Relaxed structures: La3Co2Sn7

In La3Co2Sn7, one Co atom in 4 was replaced by Ni, Zn or Pt. All runs used one cell of 24 atoms, in which the atoms and the lattice relaxed.

La3Co2Sn7 (P2/m), relaxed in PBEsol (our DFT code):
{"group": "P2/m", "cell": {"a": 4.575, "b": 4.564, "c": 13.878, "beta": 99.45}, "sites": [["Co", "2m", 0.1281, 0, 0.2547], ["La", "1a", 0, 0, 0], ["La", "2n", 0.3159, 0.5, 0.6313], ["Sn", "1e", 0.5, 0.5, 0], ["Sn", "2m", 0.2174, 0, 0.4349], ["Sn", "2m", 0.4091, 0, 0.8194], ["Sn", "2n", 0.0897, 0.5, 0.1802]]}

La3Co2Sn7 (P2/m), relaxed in optPBE-vdW (VASP):
{"group": "P2/m", "cell": {"a": 4.666, "b": 4.659, "c": 14.148, "beta": 99.47}, "sites": [["Co", "2m", 0.1277, 0, 0.2549], ["La", "1a", 0, 0, 0], ["La", "2n", 0.3165, 0.5, 0.6304], ["Sn", "1e", 0.5, 0.5, 0], ["Sn", "2m", 0.2169, 0, 0.4346], ["Sn", "2m", 0.4092, 0, 0.8186], ["Sn", "2n", 0.0894, 0.5, 0.1807]]}

La3Co2Sn7 (P2/m), relaxed in HSE06 (our DFT code):
{"group": "P2/m", "cell": {"a": 4.583, "b": 4.61, "c": 13.974, "beta": 99.35}, "sites": [["Co", "2m", 0.1269, 0, 0.254], ["La", "1a", 0, 0, 0], ["La", "2n", 0.3142, 0.5, 0.6297], ["Sn", "1e", 0.5, 0.5, 0], ["Sn", "2m", 0.2171, 0, 0.434], ["Sn", "2m", 0.4081, 0, 0.8166], ["Sn", "2n", 0.0926, 0.5, 0.1829]]}

Ni substituting for Co in La3Co2Sn7 (P2/m), 1 in 4, relaxed in PBEsol (our DFT code):
24
Lattice="-4.5782 -0.0011 4.5643 -4.5782 -0.0011 -4.5643 2.2858 -13.6976 0" pbc="T T T"
Sn -2.294 -11.244 -2.276
La -4.582 -8.642 -2.281
La -2.29 -5.045 -2.284
Sn -4.577 -2.47 -2.282
Sn -2.289 -0.023 -2.281
Sn -4.574 -11.239 0
Sn -0.008 -11.235 0
Ni -6.869 -10.186 0
Co -2.291 -10.2 0
Sn -6.87 -7.705 0
Sn -2.29 -7.734 0
Sn -4.573 -5.953 0
Sn -0.009 -5.95 0
Co -4.578 -3.488 0
Co -0.001 -3.484 0
Sn -6.868 -2.48 0
Sn -2.29 -2.478 0
La -4.579 -0.011 0
La 0.001 -0.007 0
Sn -2.294 -11.244 2.276
La -4.582 -8.642 2.281
La -2.29 -5.045 2.284
Sn -4.577 -2.47 2.282
Sn -2.289 -0.023 2.281

Ni substituting for Co in La3Co2Sn7 (P2/m), 1 in 4, relaxed in optPBE-vdW (VASP):
24
Lattice="-4.6707 -0.0017 4.6583 -4.6707 -0.0017 -4.6583 2.3303 -13.9693 0" pbc="T T T"
Sn -2.342 -11.464 -2.32
La -4.679 -8.805 -2.329
La -2.334 -5.155 -2.33
Sn -4.669 -2.524 -2.33
Sn -2.335 -0.022 -2.328
Sn -4.667 -11.455 0
Sn -0.013 -11.451 0
Ni -7.011 -10.385 0
Co -2.34 -10.396 0
Sn -7.01 -7.861 0
Sn -2.34 -7.89 0
Sn -4.666 -6.066 0
Sn -0.009 -6.064 0
Co -4.669 -3.56 0
Co 0.001 -3.557 0
Sn -7.006 -2.539 0
Sn -2.334 -2.537 0
La -4.671 -0.018 0
La 0 -0.008 0
Sn -2.342 -11.464 2.32
La -4.679 -8.805 2.329
La -2.334 -5.155 2.33
Sn -4.669 -2.524 2.33
Sn -2.335 -0.022 2.328

Ni substituting for Co in La3Co2Sn7 (P2/m), 1 in 4, relaxed in r2SCAN (our DFT code):
24
Lattice="-4.6119 -0.0012 4.6232 -4.6119 -0.0012 -4.6232 2.3025 -13.8829 0" pbc="T T T"
Sn -2.31 -11.377 -2.304
La -4.615 -8.748 -2.31
La -2.307 -5.125 -2.313
Sn -4.611 -2.523 -2.312
Sn -2.306 -0.031 -2.311
Sn -4.609 -11.374 0
Sn -0.009 -11.37 0
Ni -6.921 -10.321 0
Co -2.309 -10.332 0
Sn -6.92 -7.812 0
Sn -2.308 -7.839 0
Sn -4.608 -6.028 0
Sn -0.008 -6.026 0
Co -4.61 -3.536 0
Co -0.001 -3.532 0
Sn -6.918 -2.531 0
Sn -2.305 -2.529 0
La -4.612 -0.011 0
La 0.001 -0.007 0
Sn -2.31 -11.377 2.304
La -4.615 -8.748 2.31
La -2.307 -5.125 2.313
Sn -4.611 -2.523 2.312
Sn -2.306 -0.031 2.311

Ni substituting for Co in La3Co2Sn7 (P2/m), 1 in 4, relaxed in HSE06 (our DFT code):
24
Lattice="-4.5854 -0.001 4.6069 -4.5854 -0.001 -4.6069 2.2896 -13.8181 0" pbc="T T T"
Sn -2.295 -11.312 -2.297
La -4.587 -8.698 -2.301
La -2.294 -5.104 -2.304
Sn -4.586 -2.532 -2.305
Sn -2.293 -0.053 -2.303
Sn -4.582 -11.31 0
Sn -0.009 -11.303 0
Ni -6.88 -10.274 0
Co -2.297 -10.289 0
Sn -6.88 -7.768 0
Sn -2.295 -7.801 0
Sn -4.581 -5.985 0
Sn -0.006 -5.985 0
Co -4.583 -3.503 0
Co -0.004 -3.501 0
Sn -6.88 -2.542 0
Sn -2.292 -2.533 0
La -4.586 -0.007 0
La 0.001 -0.006 0
Sn -2.295 -11.312 2.297
La -4.587 -8.698 2.301
La -2.294 -5.104 2.304
Sn -4.586 -2.532 2.305
Sn -2.293 -0.053 2.303

Zn substituting for Co in La3Co2Sn7 (P2/m), 1 in 4, relaxed in PBEsol (our DFT code):
24
Lattice="-4.6014 0.0015 4.5802 -4.6014 0.0015 -4.5802 2.3053 -13.7946 0" pbc="T T T"
La -4.599 -8.71 -2.291
La -2.299 -5.045 -2.305
Sn -4.6 -2.496 -2.288
Sn -2.299 -0.124 -2.29
Sn -2.3 -11.39 -2.247
Sn -4.554 -11.38 0
Sn -0.038 -11.385 0
Co -2.295 -10.263 0
Zn -6.897 -10.057 0
Sn -2.297 -7.779 0
Sn -6.904 -7.535 0
Sn -4.531 -5.95 0
Sn -0.067 -5.938 0
Co -4.598 -3.493 0
Co -0.003 -3.471 0
Sn -6.899 -2.508 0
Sn -2.302 -2.507 0
La -4.6 -0.07 0
La 0.002 -0.046 0
Sn -2.3 -11.39 2.247
La -4.599 -8.71 2.291
La -2.299 -5.045 2.305
Sn -4.6 -2.496 2.288
Sn -2.299 -0.124 2.29

Zn substituting for Co in La3Co2Sn7 (P2/m), 1 in 4, relaxed in optPBE-vdW (VASP):
24
Lattice="-4.6936 0.0028 4.6736 -4.6936 0.0028 -4.6736 2.3553 -14.094 0" pbc="T T T"
La -2.345 -5.161 -2.354
Sn -2.344 -11.626 -2.291
La -4.697 -8.884 -2.338
Sn -4.69 -2.561 -2.336
Sn -2.343 -0.14 -2.335
Sn -4.638 -11.614 0
Sn -0.034 -11.62 0
Co -2.334 -10.476 0
Zn -7.027 -10.253 0
Sn -2.346 -7.951 0
Sn -7.043 -7.684 0
Sn -4.618 -6.071 0
Sn -0.074 -6.061 0
Co -4.688 -3.572 0
Co 0 -3.553 0
Sn -7.036 -2.574 0
Sn -2.344 -2.573 0
La -4.691 -0.081 0
La 0.007 -0.05 0
Sn -2.344 -11.626 2.291
La -4.697 -8.884 2.338
Sn -4.69 -2.561 2.336
Sn -2.343 -0.14 2.335
La -2.345 -5.161 2.354

Zn substituting for Co in La3Co2Sn7 (P2/m), 1 in 4, relaxed in r2SCAN (our DFT code):
24
Lattice="-4.6375 0.0021 4.6401 -4.6375 0.0021 -4.6401 2.3251 -13.9832 0" pbc="T T T"
Sn -2.319 -11.521 -2.269
La -4.636 -8.814 -2.321
La -2.317 -5.124 -2.332
Sn -4.635 -2.549 -2.319
Sn -2.316 -0.156 -2.319
Sn -4.585 -11.512 0
Sn -0.041 -11.518 0
Co -2.311 -10.39 0
Zn -6.949 -10.191 0
Sn -2.316 -7.879 0
Sn -6.957 -7.641 0
Sn -4.572 -6.024 0
Sn -0.061 -6.015 0
Co -4.632 -3.541 0
Co -0.003 -3.522 0
Sn -6.954 -2.561 0
Sn -2.318 -2.556 0
La -4.636 -0.07 0
La 0.004 -0.04 0
Sn -2.319 -11.521 2.269
La -4.636 -8.814 2.321
La -2.317 -5.124 2.332
Sn -4.635 -2.549 2.319
Sn -2.316 -0.156 2.319

Zn substituting for Co in La3Co2Sn7 (P2/m), 1 in 4, relaxed in HSE06 (our DFT code):
24
Lattice="-4.6173 0.0031 4.6227 -4.6173 0.0031 -4.6227 2.3178 -13.9193 0" pbc="T T T"
Sn -2.306 -11.474 -2.254
La -4.614 -8.76 -2.313
La -2.306 -5.101 -2.324
Sn -4.615 -2.55 -2.31
Sn -2.306 -0.154 -2.312
Sn -4.558 -11.464 0
Sn -0.046 -11.473 0
Co -2.3 -10.354 0
Zn -6.92 -10.136 0
Sn -2.305 -7.847 0
Sn -6.924 -7.584 0
Sn -4.545 -5.98 0
Sn -0.064 -5.973 0
Co -4.61 -3.506 0
Co 0 -3.488 0
Sn -6.921 -2.562 0
Sn -2.306 -2.559 0
La -4.615 -0.074 0
La 0.003 -0.048 0
Sn -2.306 -11.474 2.254
La -4.614 -8.76 2.313
La -2.306 -5.101 2.324
Sn -4.615 -2.55 2.31
Sn -2.306 -0.154 2.312

Pt substituting for Co in La3Co2Sn7 (P2/m), 1 in 4, relaxed in PBEsol (our DFT code):
24
Lattice="-4.6066 -0.0014 4.5775 -4.6066 -0.0014 -4.5775 2.2992 -13.7648 0" pbc="T T T"
La -4.61 -8.699 -2.289
La -2.302 -5.048 -2.298
Sn -4.605 -2.479 -2.295
Sn -2.304 -0.048 -2.289
Sn -2.311 -11.371 -2.224
Sn -4.546 -11.359 0
Sn -0.068 -11.358 0
Pt -6.914 -10.167 0
Co -2.306 -10.234 0
Sn -2.307 -7.771 0
Sn -6.909 -7.583 0
Sn -0.045 -5.951 0
Sn -4.564 -5.945 0
Co -4.608 -3.479 0
Co 0 -3.488 0
Sn -6.916 -2.493 0
Sn -2.299 -2.491 0
La -4.606 -0.07 0
La 0 -0.001 0
Sn -2.311 -11.371 2.224
La -4.61 -8.699 2.289
La -2.302 -5.048 2.298
Sn -4.605 -2.479 2.295
Sn -2.304 -0.048 2.289

Pt substituting for Co in La3Co2Sn7 (P2/m), 1 in 4, relaxed in optPBE-vdW (VASP):
24
Lattice="-4.6992 -0.0022 4.6699 -4.6992 -0.0022 -4.6699 2.343 -14.0372 0" pbc="T T T"
Sn -2.36 -11.59 -2.269
La -4.706 -8.868 -2.336
La -2.348 -5.159 -2.343
Sn -4.697 -2.535 -2.342
Sn -2.35 -0.053 -2.336
La 2.342 -14.035 0
Sn -4.641 -11.575 0
Sn -0.073 -11.574 0
Pt -7.057 -10.358 0
Co -2.357 -10.431 0
Sn -2.356 -7.93 0
Sn -7.048 -7.732 0
Sn -4.655 -6.058 0
Sn -0.047 -6.065 0
Co -4.699 -3.552 0
Co 0.001 -3.561 0
Sn -7.055 -2.553 0
Sn -2.343 -2.548 0
La -4.699 -0.08 0
Sn -2.36 -11.59 2.269
La -4.706 -8.868 2.336
La -2.348 -5.159 2.343
Sn -4.697 -2.535 2.342
Sn -2.35 -0.053 2.336

Pt substituting for Co in La3Co2Sn7 (P2/m), 1 in 4, relaxed in r2SCAN (our DFT code):
24
Lattice="-4.6406 -0.0017 4.6383 -4.6406 -0.0017 -4.6383 2.3151 -13.9348 0" pbc="T T T"
La -4.644 -8.795 -2.32
La -2.32 -5.126 -2.326
Sn -4.639 -2.528 -2.326
Sn -2.32 -0.045 -2.319
Sn -2.329 -11.487 -2.25
La 2.315 -13.932 0
Sn -4.577 -11.481 0
Sn -0.076 -11.479 0
Co -2.327 -10.353 0
Pt -6.967 -10.304 0
Sn -2.324 -7.867 0
Sn -6.96 -7.695 0
Sn -4.606 -6.016 0
Sn -0.039 -6.023 0
Co -4.641 -3.524 0
Co 0.001 -3.534 0
Sn -6.967 -2.54 0
Sn -2.314 -2.537 0
La -4.64 -0.073 0
Sn -2.329 -11.487 2.25
La -4.644 -8.795 2.32
La -2.32 -5.126 2.326
Sn -4.639 -2.528 2.326
Sn -2.32 -0.045 2.319

Pt substituting for Co in La3Co2Sn7 (P2/m), 1 in 4, relaxed in HSE06 (our DFT code):
24
Lattice="-4.6139 -0.0014 4.6192 -4.6139 -0.0014 -4.6192 2.3029 -13.8826 0" pbc="T T T"
La -4.616 -8.756 -2.31
La -2.307 -5.107 -2.317
Sn -4.615 -2.541 -2.316
Sn -2.307 -0.069 -2.309
Sn -2.312 -11.431 -2.24
La -6.925 -13.879 0
Sn -4.55 -11.427 0
Sn -0.076 -11.424 0
Pt -6.927 -10.256 0
Co -2.314 -10.319 0
Sn -2.311 -7.838 0
Sn -6.92 -7.657 0
Sn -4.576 -5.979 0
Sn -0.04 -5.987 0
Co -4.613 -3.498 0
Co 0.003 -3.509 0
Sn -6.926 -2.549 0
Sn -2.3 -2.547 0
La -4.614 -0.063 0
Sn -2.312 -11.431 2.24
La -4.616 -8.756 2.31
La -2.307 -5.107 2.317
Sn -4.615 -2.541 2.316
Sn -2.307 -0.069 2.309
